Relaxed structures: MgZn3O4

Hydrostatic pressure was applied to MgZn3O4. The atoms and the lattice relaxed at each pressure.

MgZn3O4 (R-3m), relaxed in r2SCAN (VASP):
{"group": "R-3m", "cell": {"a": 3.012, "c": 29.469}, "sites": [["Mg", "3a", 0, 0, 0], ["O", "6c", 0, 0, 0.1246], ["O", "6c", 0, 0, 0.3733], ["Zn", "3b", 0, 0, 0.5], ["Zn", "6c", 0, 0, 0.2508]]}

MgZn3O4 (R-3m), relaxed in PBEsol (VASP):
{"group": "R-3m", "cell": {"a": 3.014, "c": 29.438}, "sites": [["Mg", "3a", 0, 0, 0], ["O", "6c", 0, 0, 0.1246], ["O", "6c", 0, 0, 0.3735], ["Zn", "3b", 0, 0, 0.5], ["Zn", "6c", 0, 0, 0.2507]]}

MgZn3O4 (R-3m), relaxed in LDA (SIESTA):
{"group": "R-3m", "cell": {"a": 2.971, "c": 28.974}, "sites": [["Mg", "3a", 0, 0, 0], ["O", "6c", 0, 0, 0.1248], ["O", "6c", 0, 0, 0.3739], ["Zn", "3b", 0, 0, 0.5], ["Zn", "6c", 0, 0, 0.2504]]}

MgZn3O4 (R-3m), at 2 GPa, relaxed in r2SCAN (VASP):
{"group": "R-3m", "cell": {"a": 3.001, "c": 29.372}, "sites": [["Mg", "3a", 0, 0, 0], ["O", "6c", 0, 0, 0.1246], ["O", "6c", 0, 0, 0.3733], ["Zn", "3b", 0, 0, 0.5], ["Zn", "6c", 0, 0, 0.2508]]}

MgZn3O4 (R-3m), at 2 GPa, relaxed in PBEsol (VASP):
{"group": "R-3m", "cell": {"a": 3.004, "c": 29.333}, "sites": [["Mg", "3a", 0, 0, 0], ["O", "6c", 0, 0, 0.1246], ["O", "6c", 0, 0, 0.3734], ["Zn", "3b", 0, 0, 0.5], ["Zn", "6c", 0, 0, 0.2507]]}

MgZn3O4 (R-3m), at 2 GPa, relaxed in LDA (SIESTA):
{"group": "R-3m", "cell": {"a": 2.961, "c": 28.886}, "sites": [["Mg", "3a", 0, 0, 0], ["O", "6c", 0, 0, 0.1248], ["O", "6c", 0, 0, 0.3739], ["Zn", "3b", 0, 0, 0.5], ["Zn", "6c", 0, 0, 0.2504]]}

MgZn3O4 (R-3m), at 4 GPa, relaxed in r2SCAN (VASP):
{"group": "R-3m", "cell": {"a": 2.991, "c": 29.278}, "sites": [["Mg", "3a", 0, 0, 0], ["O", "6c", 0, 0, 0.1246], ["O", "6c", 0, 0, 0.3732], ["Zn", "3b", 0, 0, 0.5], ["Zn", "6c", 0, 0, 0.2508]]}

MgZn3O4 (R-3m), at 4 GPa, relaxed in PBEsol (VASP):
{"group": "R-3m", "cell": {"a": 2.993, "c": 29.231}, "sites": [["Mg", "3a", 0, 0, 0], ["O", "6c", 0, 0, 0.1246], ["O", "6c", 0, 0, 0.3734], ["Zn", "3b", 0, 0, 0.5], ["Zn", "6c", 0, 0, 0.2508]]}

MgZn3O4 (R-3m), at 4 GPa, relaxed in LDA (SIESTA):
{"group": "R-3m", "cell": {"a": 2.952, "c": 28.799}, "sites": [["Mg", "3a", 0, 0, 0], ["O", "6c", 0, 0, 0.1248], ["O", "6c", 0, 0, 0.3738], ["Zn", "3b", 0, 0, 0.5], ["Zn", "6c", 0, 0, 0.2504]]}

MgZn3O4 (R-3m), at 8 GPa, relaxed in r2SCAN (VASP):
{"group": "R-3m", "cell": {"a": 2.971, "c": 29.098}, "sites": [["Mg", "3a", 0, 0, 0], ["O", "6c", 0, 0, 0.1245], ["O", "6c", 0, 0, 0.3732], ["Zn", "3b", 0, 0, 0.5], ["Zn", "6c", 0, 0, 0.2509]]}

MgZn3O4 (R-3m), at 8 GPa, relaxed in PBEsol (VASP):
{"group": "R-3m", "cell": {"a": 2.974, "c": 29.042}, "sites": [["Mg", "3a", 0, 0, 0], ["O", "6c", 0, 0, 0.1246], ["O", "6c", 0, 0, 0.3733], ["Zn", "3b", 0, 0, 0.5], ["Zn", "6c", 0, 0, 0.2508]]}

MgZn3O4 (R-3m), at 8 GPa, relaxed in LDA (SIESTA):
{"group": "R-3m", "cell": {"a": 2.936, "c": 28.636}, "sites": [["Mg", "3a", 0, 0, 0], ["O", "6c", 0, 0, 0.1248], ["O", "6c", 0, 0, 0.3738], ["Zn", "3b", 0, 0, 0.5], ["Zn", "6c", 0, 0, 0.2505]]}
